Relaxed structures: HfZrTi2O8

One point defect at a time was put into HfZrTi2O8: Ti vacancy (site 2 of 2); Hf-on-Ti antisite (site 2 of 2). The perfect cell has 24 atoms. Its lattice was held, and the atoms relaxed.

HfZrTi2O8 (P2), relaxed in PBEsol (VASP):
{"group": "P2", "cell": {"a": 4.775, "b": 5.612, "c": 5.011, "beta": 90.26}, "sites": [["Hf", "1b", 0, 0.3174, 0.5], ["O", "2e", 0.2078, 0.6092, 0.6839], ["O", "2e", 0.2442, 0.3882, 0.1671], ["O", "2e", 0.2571, 0.8892, 0.1621], ["O", "2e", 0.2883, 0.1113, 0.6826], ["Ti", "1a", 0, 0.686, 0], ["Ti", "1c", 0.5, 0.1867, 0], ["Zr", "1d", 0.5, 0.8141, 0.5]]}

A neutral Hf-on-Ti antisite (site 2 of 2) in HfZrTi2O8 (P2), 24-atom cell, relaxed in PBEsol (VASP):
24
Lattice="-4.7639 0 5.0001 4.787 0 5.0215 4.7754 5.6115 0.0107" pbc="T T T"
O 1.113 0.522 0.867
O 3.737 4.986 1.594
O 3.442 2.255 1.664
Zr 0.006 1.053 2.505
Hf 2.408 3.857 2.581
O 1.412 2.19 3.432
O 5.825 4.986 3.438
O 1.031 5.018 3.459
O -1.102 0.522 4.144
O 3.622 0.61 4.206
O 3.57 3.417 4.225
Ti 2.399 1.743 5.016
Hf -2.376 1.801 5.005
Ti -0.005 4.572 5.037
Ti 4.804 4.572 4.996
O 1.177 0.61 5.826
O 1.228 3.417 5.807
O 6.011 3.432 5.914
O 3.387 2.19 6.601
O 3.768 5.018 6.573
Zr 0.017 1.023 7.516
Hf 2.39 3.857 7.452
O 1.357 2.255 8.368
O 3.574 3.432 9.139
